Tetragonal VTaSi from first principles

VTaSi was built from ZrTaSi (I4/mmm) by replacing Zr by V.

The geometry is from r2SCAN (VASP, 500 eV cutoff) under symmetry constraints. Single-point runs followed with LDA (VASP). Values from PBEsol (Quantum ESPRESSO) and the machine-learned potential PET-OMAD-S follow a separate relaxation.

Computing times, on virtual CPUs of a shared Intel Xeon server
Method | k-points | One run
r2SCAN (VASP) | 11×11×11 | not given
PBEsol (Quantum ESPRESSO) | 11×11×11 | 91 s on 6 CPUs
LDA (VASP) | 11×11×11 | not given
PET-OMAD-S | n/a | under 1 s on 1 CPU
PBEsol+DMFT (w2dynamics) | 10×10×10 | not given
One run is the wall time to compute the 6-atom cell from scratch, at fixed geometry with those k-points, plus any analysis of its bands, orbitals and charges, which differs between methods. DMFT's k-points and times are for primitive cells, which can have fewer atoms, and one run covers its bands and all the iterations of its loop.

A machine-learned potential finds that this structure, once disturbed, distorts and gains at least 6 meV per atom. The density of states is a broadened average over interpolated bands, and can be 20% or more from the value at the Fermi level itself.

Method | Formation energy (eV/atom) | Volume per atom (Å³) | Density of states at E_F (states/eV per atom)
r2SCAN | −0.221 | 15.59 | 0.76
PBEsol | −0.233 | 15.28 | 0.85
PET-OMAD-S | −0.255 | 15.28 | n/a
LDA | n/a | n/a | 0.90

It has no band gap in r2SCAN, and the states at the Fermi level are mainly V d. Dynamical mean-field theory (PBEsol+DMFT in w2dynamics; U = 4.9 eV and J = 0.64 eV on V d) describes the paramagnet at 600 K. Such results depend on U and J. The paramagnet is a Fermi liquid. It has a mass enhancement of 1.5 and no large unscreened d moment.

At 0 K, PET-OMAD-S finds almost no stiffness against one strain.

The crystal is tetragonal, I4/mmm (No. 139), with a = 3.722 Å, c = 13.504 Å. Its sites are Si 4e (0, 0, 0.3535); V 4e (0, 0, 0.1725); Ta 4c (0, 1/2, 0).